Crystal record: HfV2Mo3Si3 (Amm2)

HfV2Mo3Si3 was built from HfMoSi (P-62m) by replacing 66.7% of the Hf by V in an ordered pattern.

How was it computed?
We optimised the atoms and lattice with plane-wave r2SCAN in VASP, keeping the symmetry. For comparison we relaxed it with the machine-learned potential MACE-MPA-0 and BEEF-vdW (VASP).

Computing times, on virtual CPUs of a shared Intel Xeon server
Method | k-points | One run
r2SCAN (VASP) | 6×6×10 | 3.1 min on 4 CPUs
BEEF-vdW (VASP) | 6×6×10 | 3.8 min on 2 CPUs
MACE-MPA-0 | n/a | under 1 s on 1 CPU
One run is the wall time to compute the 9-atom cell from scratch, at fixed geometry with those k-points, plus any analysis of its bands, orbitals and charges, which differs between methods.

BEEF-vdW is a GGA with nonlocal correlation for dispersion forces, fitted with surface chemistry in mind. The density of states is a broadened average over interpolated bands, and can be 20% or more from the value at the Fermi level itself.

What does the calculation predict?
Property | r2SCAN | MACE-MPA-0 | BEEF-vdW
Formation energy (eV/atom) | −0.456 | −0.495 | −0.431
Volume per atom (Å³) | 14.82 | 14.96 | 15.00
Bulk modulus (GPa) | n/a | 208 | n/a
Density of states within 0.4 eV of E_F (states/eV per atom) | 0.64 | n/a | 0.72

It has no band gap in r2SCAN, and the states at the Fermi level are mainly Mo d and V d.

What is known of its stability?
At 0 K, MACE-MPA-0 finds no imaginary vibration in a supercell of 18 atoms. Its r2SCAN energy of mixing from HfMoSi and VMoSi in the P-62m structure is +26 meV/atom.

Where are the atoms?
The crystal is orthorhombic (Amm2). Its primitive cell in POSCAR format:
HfV2Mo3Si3
1.0
6.9056 -0.0319 0
-3.4804 5.9645 0
0 0 3.248
Si Mo V Hf
3 3 2 1
Direct
0.9976 0.9976 0
0.674 0.3311 0.5
0.3311 0.674 0.5
0.9926 0.2616 0.5
0.2616 0.9926 0.5
0.7415 0.7415 0.5
0.0021 0.5987 0
0.5987 0.0021 0
0.4007 0.4007 0